Relaxed structures: Nb2WCN2

In Nb2WCN2, one C atom in 4 was replaced by P, Cl or Se. All runs used one cell of 24 atoms, in which the atoms and the lattice relaxed.

P substituting for C in Nb2WCN2 (P3m1), 1 in 4, relaxed in PBE (Quantum ESPRESSO):
{"group": "P3m1", "cell": {"a": 5.964, "c": 8.747}, "sites": [["C", "3d", 0.0034, 0.5017, 0.3449], ["N", "1a", 0, 0, 0.6646], ["N", "1a", 0, 0, 0.9932], ["N", "3d", 0.501, 0.002, 0.6652], ["N", "3d", 0.5013, 0.0026, 0.9942], ["Nb", "1c", "2/3", "1/3", 0.1687], ["Nb", "1c", "2/3", "1/3", 0.8322], ["Nb", "3d", 0.1657, 0.3314, 0.8319], ["Nb", "3d", 0.1731, 0.3462, 0.1602], ["P", "1a", 0, 0, 0.3363], ["W", "1c", "2/3", "1/3", 0.4993], ["W", "3d", 0.1736, 0.3472, 0.5055]]}

Cl substituting for C in Nb2WCN2 (P3m1), 1 in 4, relaxed in PBE (Quantum ESPRESSO):
{"group": "P3m1", "cell": {"a": 5.958, "c": 8.734}, "sites": [["C", "3d", 0.0032, 0.5016, 0.3438], ["Cl", "1a", 0, 0, 0.3304], ["N", "1a", 0, 0, 0.6612], ["N", "1a", 0, 0, 0.9945], ["N", "3d", 0.5004, 0.0008, 0.9957], ["N", "3d", 0.5005, 0.001, 0.6656], ["Nb", "1c", "2/3", "1/3", 0.169], ["Nb", "1c", "2/3", "1/3", 0.8329], ["Nb", "3d", 0.1659, 0.3319, 0.832], ["Nb", "3d", 0.1726, 0.3452, 0.1605], ["W", "1c", "2/3", "1/3", 0.4993], ["W", "3d", 0.1742, 0.3484, 0.5067]]}

Se substituting for C in Nb2WCN2 (P3m1), 1 in 4, relaxed in PBE (Quantum ESPRESSO):
{"group": "P3m1", "cell": {"a": 5.994, "c": 8.777}, "sites": [["C", "3d", 0.0038, 0.5019, 0.3441], ["N", "1a", 0, 0, 0.6652], ["N", "1a", 0, 0, 0.9926], ["N", "3d", 0.501, 0.002, 0.9939], ["N", "3d", 0.501, 0.0021, 0.6673], ["Nb", "1c", "2/3", "1/3", 0.1688], ["Nb", "1c", "2/3", "1/3", 0.8323], ["Nb", "3d", 0.1654, 0.3308, 0.8316], ["Nb", "3d", 0.1754, 0.3507, 0.157], ["Se", "1a", 0, 0, 0.3358], ["W", "1c", "2/3", "1/3", 0.4986], ["W", "3d", 0.178, 0.356, 0.5083]]}
